Relaxed structures: Li4Cl3Br

One point defect at a time was put into Li4Cl3Br: Li vacancy (next to 1 Br and 5 Cl); Cl-on-Li antisite (next to 1 Br and 5 Cl); Br vacancy. The perfect cell has 32 atoms. Its lattice was held, and the atoms relaxed.

A neutral Li vacancy (next to 1 Br and 5 Cl) in Li4Cl3Br (Cmmm), 32-atom cell, spin-polarized, relaxed in PBE (GPAW):
{"group": "Fmm2", "cell": {"a": 7.416, "b": 14.824, "c": 20.949}, "sites": [["Br", "4a", 0, 0, 0.2502], ["Br", "4a", 0, 0, 0.7477], ["Br", "8c", 0, 0.2497, 0.4981], ["Cl", "4a", 0, 0, 0.0004], ["Cl", "4a", 0, 0, 0.4952], ["Cl", "8c", 0, 0.2495, 0.7504], ["Cl", "16e", 0.2397, 0.1296, 0.1255], ["Cl", "16e", 0.2479, 0.1249, 0.8734], ["Li", "4a", 0, 0, 0.1232], ["Li", "4a", 0, 0, 0.3788], ["Li", "4a", 0, 0, 0.8771], ["Li", "8c", 0, 0.2487, 0.6278], ["Li", "8c", 0, 0.2499, 0.3708], ["Li", "16e", 0.243, 0.1134, 0.5074], ["Li", "16e", 0.2483, 0.1328, 0.7464]]}

A neutral Cl-on-Li antisite (next to 1 Br and 5 Cl) in Li4Cl3Br (Cmmm), 32-atom cell, relaxed in PBE (GPAW):
32
Lattice="0 0 7.4161 7.4118 0 3.708 0 10.4744 3.708" pbc="T T T"
Cl 2.776 3.634 2.737
Li 5.442 0.121 3.651
Cl 5.668 2.628 3.822
Li 1.725 5.535 3.802
Cl 1.597 2.091 3.91
Li 7.36 2.534 5.491
Cl 0.047 5.222 5.495
Br 3.749 5.241 5.515
Li 3.79 7.907 5.577
Cl 3.727 10.344 5.551
Li 3.8 2.541 5.797
Cl 1.759 2.607 7.242
Li 5.792 5.084 7.219
Li 1.771 5.121 7.289
Li 1.97 10.177 7.261
Li 5.488 0.048 7.446
Li 1.965 0.122 7.447
Cl 5.654 2.619 7.358
Cl 1.862 7.78 7.375
Cl 5.57 7.771 7.422
Br 3.955 5.423 9.049
Cl 0.061 5.289 9.195
Li 0.006 7.794 9.225
Br 7.395 10.369 9.198
Li 7.343 7.789 9.264
Li 3.725 8.059 9.346
Cl 3.753 10.466 9.293
Li 7.222 2.623 9.402
Cl 5.591 7.81 11.106
Cl 1.89 7.871 11.058
Li 5.717 5.206 11.161
Br 7.396 10.397 12.958

A neutral Br vacancy in Li4Cl3Br (Cmmm), 32-atom cell, spin-polarized, relaxed in PBE (GPAW):
{"group": "Fmmm", "cell": {"a": 7.416, "b": 14.824, "c": 20.949}, "sites": [["Br", "4a", 0, 0, 0], ["Br", "8c", 0, 0.25, 0.25], ["Cl", "8h", 0, 0.2474, 0.5], ["Cl", "8i", 0, 0, 0.2492], ["Cl", "32p", 0.2471, 0.1237, 0.3768], ["Li", "8i", 0, 0, 0.127], ["Li", "8i", 0, 0, 0.3796], ["Li", "16k", 0.25, 0.1194, 0.25], ["Li", "16m", 0, 0.249, 0.3787], ["Li", "16o", 0.2397, 0.1256, 0.5]]}
